Relaxed structures: InNbO4

In InNbO4, a fraction x of the In atoms was replaced by Sb. Every composition used one cell of 12 atoms with 2 of these sites, and the atoms and the lattice relaxed.

InNbO4 (C2/c), relaxed in HSE06 (VASP):
{"group": "C2/c", "cell": {"a": 6.948, "b": 11.15, "c": 4.913, "beta": 132.65}, "sites": [["In", "4e", 0, 0.1423, 0.75], ["Nb", "4e", 0, 0.3985, 0.25], ["O", "8f", 0.1772, 0.2971, 0.182], ["O", "8f", 0.2372, 0.4602, 0.7501]]}

InNbO4 (C2/c), relaxed in PBEsol (VASP):
{"group": "C2/c", "cell": {"a": 6.961, "b": 10.985, "c": 4.941, "beta": 132.74}, "sites": [["In", "4e", 0, 0.1376, 0.75], ["Nb", "4e", 0, 0.3948, 0.25], ["O", "8f", 0.1778, 0.2926, 0.1799], ["O", "8f", 0.2411, 0.4635, 0.7418]]}

InNbO4 (C2/c), relaxed in r2SCAN (VASP):
{"group": "C2/c", "cell": {"a": 6.979, "b": 10.96, "c": 4.971, "beta": 132.81}, "sites": [["In", "4e", 0, 0.1333, 0.75], ["Nb", "4e", 0, 0.3912, 0.25], ["O", "8f", 0.1806, 0.2919, 0.1808], ["O", "8f", 0.2447, 0.4634, 0.7319]]}

InSbNb2O8 (C2), relaxed in PBEsol (VASP):
{"group": "C2", "cell": {"a": 6.959, "b": 10.982, "c": 4.958, "beta": 130.8}, "sites": [["In", "2a", 0, 0.8612, 0], ["Nb", "2a", 0, 0.403, 0], ["Nb", "2b", 0, 0.5968, 0.5], ["O", "4c", 0.1598, 0.7103, 0.4135], ["O", "4c", 0.1624, 0.2914, 0.911], ["O", "4c", 0.2249, 0.5312, 0.9749], ["O", "4c", 0.2414, 0.4628, 0.4951], ["Sb", "2b", 0, 0.1476, 0.5]]}

InSbNb2O8 (C2), relaxed in r2SCAN (VASP):
{"group": "C2", "cell": {"a": 6.982, "b": 11.051, "c": 4.962, "beta": 130.61}, "sites": [["In", "2a", 0, 0.8628, 0], ["Nb", "2a", 0, 0.4035, 0], ["Nb", "2b", 0, 0.5968, 0.5], ["O", "4c", 0.1594, 0.7097, 0.4125], ["O", "4c", 0.1614, 0.2913, 0.9071], ["O", "4c", 0.2229, 0.5303, 0.9706], ["O", "4c", 0.2395, 0.4602, 0.4927], ["Sb", "2b", 0, 0.1538, 0.5]]}

SbNbO4 (C2/c), unstable to distortion according to a learned potential, relaxed in HSE06 (VASP):
{"group": "C2/c", "cell": {"a": 6.982, "b": 11.206, "c": 4.953, "beta": 125.87}, "sites": [["Nb", "4e", 0, 0.4192, 0.25], ["O", "8f", 0.1407, 0.2896, 0.1329], ["O", "8f", 0.2071, 0.4694, 0.7055], ["Sb", "4e", 0, 0.1659, 0.75]]}

SbNbO4 (C2/c), unstable to distortion according to a learned potential, relaxed in PBEsol (VASP):
{"group": "C2/c", "cell": {"a": 6.966, "b": 11.049, "c": 4.968, "beta": 127.44}, "sites": [["Nb", "4e", 0, 0.4148, 0.25], ["O", "8f", 0.1463, 0.2885, 0.1421], ["O", "8f", 0.2165, 0.4691, 0.7162], ["Sb", "4e", 0, 0.1565, 0.75]]}

SbNbO4 (C2/c), unstable to distortion according to a learned potential, relaxed in r2SCAN (VASP):
{"group": "C2/c", "cell": {"a": 7.0, "b": 11.191, "c": 4.973, "beta": 126.37}, "sites": [["Nb", "4e", 0, 0.4175, 0.25], ["O", "8f", 0.1433, 0.2887, 0.1355], ["O", "8f", 0.2096, 0.4688, 0.7096], ["Sb", "4e", 0, 0.1638, 0.75]]}
